Triclinic Li3V2FeO6 from first principles

The starting structure is Materials Project mp-757121.

VASP relaxed the atoms and the lattice in PBE+U, with PBE PAW potentials (Li_sv, O, V_pv, Fe_pv), a 520 eV cutoff, Gaussian smearing of 0.05 eV, U = 3.25 eV on V d, U = 5.3 eV on Fe d and 4×4×4 k-points along the computed cell's own vectors. r2SCAN was run once at that geometry, with no U, from the same starting spins. The spins are collinear and spin–orbit coupling is left out, so no moment has an orbital part. An atom's moment is the part within a sphere round it, so the atoms' moments needn't add up to the cell's. In a test, such moments on V to Ni lay typically 0.2 to 0.4 μB from measured ordered moments. In a test, a search of spin orders like the one below ended with antiparallel spins for three in four known antiferromagnets, and with parallel ones for seven in eight ferromagnets.

Computing times, on virtual CPUs of a shared Intel Xeon server
Method | k-points | Work | Runs | Total CPU time
PBE+U (VASP) | 4×4×4 | 1 cell of 24 atoms, relaxed | 12 | 8.1 h
r2SCAN (VASP) | 4×4×4 | 1 cell of 24 atoms, fixed geometry | 1 | 1.8 h
A total includes any relaxation, mostly from another method's geometry, and further runs for band edges, spin states, other properties or references, whose cells and meshes can differ.

The relaxed crystal lies within 0.1 Å of the higher symmetry C2/m. In a test of crystals so near a higher symmetry, about one in twenty had stopped over 1 meV per atom short of its minimum. The PBE+U formation energy is against the pure elements, each relaxed by the same method but with no U on V or Fe. It includes the fitted corrections of Wang et al. (2021) that the Materials Project uses: −0.687 eV for each O, −1.700 eV for each V and −2.256 eV for each Fe. In a test on known compounds, such values lay typically 0.05 eV per atom from measured enthalpies, and over 0.18 in one case of ten. It doesn't show whether the crystal is stable against other compounds.

The crystal is triclinic (P-1). Its 24-atom cell in JSON:
{"lattice_angstrom": [[0.0092, 5.9676, -0.0122], [-1.401, -0.0142, 5.8233], [6.4994, -1.4817, 0.0004]], "species": ["Li", "Li", "Li", "Li", "Li", "Li", "O", "O", "O", "O", "O", "O", "O", "O", "O", "O", "O", "O", "V", "V", "V", "V", "Fe", "Fe"], "fractional": [[0.25, 0.5, 0.0], [0.4177, 0.1647, 0.669], [0.0823, 0.8353, 0.331], [0.75, 0.5, 0.0], [0.9177, 0.1647, 0.669], [0.5823, 0.8353, 0.331], [0.1656, 0.9064, 0.676], [0.3344, 0.0936, 0.324], [0.333, 0.574, 0.3418], [0.167, 0.426, 0.6582], [0.0023, 0.2378, 0.0101], [0.4977, 0.7622, 0.9899], [0.6656, 0.9064, 0.676], [0.8344, 0.0936, 0.324], [0.833, 0.574, 0.3418], [0.667, 0.426, 0.6582], [0.5023, 0.2378, 0.0101], [0.9977, 0.7622, 0.9899], [0.415, 0.6661, 0.6653], [0.085, 0.3339, 0.3347], [0.915, 0.6661, 0.6653], [0.585, 0.3339, 0.3347], [0.25, 0.0, 0.0], [0.75, 0.0, 0.0]]}

Spin moments in μB, in the same order of atoms:
PBE+U: 0.00 0.00 0.00 0.00 0.00 0.00 −0.09 −0.09 0.00 0.00 0.00 0.00 0.09 0.09 0.00 0.00 0.00 0.00 1.84 1.84 −1.84 −1.84 −4.26 4.26
r2SCAN: 0.00 0.00 0.00 0.00 0.00 0.00 −0.10 −0.10 −0.01 −0.01 0.01 0.01 0.10 0.10 0.01 0.01 −0.01 −0.01 1.71 1.71 −1.71 −1.71 −4.05 4.05

Net spin moment of the 24-atom cell: PBE+U gives 0.00 μB, r2SCAN gives 0.00 μB
Formation energy: PBE+U gives −2.319 eV/atom
Volume: PBE+U gives 9.41 Å³ per atom

In PBE+U the state given has antiparallel spins that cancel, and a gap at the computed k-points. Its spins started with sizes of 3 μB on V and 5 μB on Fe. The cell was doubled to hold this order. The crystal was first relaxed from a start with parallel spins, and two other patterns of signs were then tried at that geometry. The lower lay 251 meV per atom of Fe or V below the first state, so it was relaxed in its turn and is the one given. The first had parallel spins, with a net moment of 18.00 μB for this cell. An order that wasn't tried may lie lower. The relaxation kept the symmetry of the atoms and their starting spins. Any distortions of under 0.02 Å were then averaged out. The crystal started in the space group C2/m and ended in P-1. That change may belong to this one state at 0 K, and need not be seen in a sample.